SrIn2Al2 (Imm2)

This crystal was built from BaIn2Al2 (Imm2; itself made from BaAl4 by substitution) by replacing Ba by Sr.

Method
The geometry is from PBEsol (VASP, 500 eV cutoff) under symmetry constraints. Values from the machine-learned potential SevenNet-l3i5 follow a separate relaxation.

Computing times, on virtual CPUs of a shared server
Method | k-points | One run
PBEsol (VASP) | 8×8×8 | 80 s on 2 CPUs
SevenNet-l3i5 | n/a | under 1 s on 1 CPU
One run is the wall time to compute the 5-atom cell from scratch, at fixed geometry with those k-points, plus any analysis of its bands, orbitals and charges, which differs between methods.

The density of states is a broadened average over interpolated bands, and can be 20% or more from the value at the Fermi level itself.

Properties
Formation energy (eV/atom): PBEsol gives −0.239, SevenNet-l3i5 gives −0.245
Volume per atom (Å³): PBEsol gives 24.87, SevenNet-l3i5 gives 25.85
Density of states at E_F (states/eV per atom): PBEsol gives 0.25

It has no band gap in PBEsol.

Stability
At 0 K, SevenNet-l3i5 finds a vibration that is very soft or unstable.

Structure
The crystal is orthorhombic (Imm2). Its primitive cell in POSCAR format:
SrIn2Al2
1.0
-4.6472 0 0
0 -4.6362 0
2.3236 2.3181 5.771
Al In Sr
2 2 1
Direct
0.2545 0.7545 0.509
0.3805 0.3805 0.761
0.7561 0.2561 0.5121
0.6102 0.6102 0.2205
0.9987 0.9987 0.9975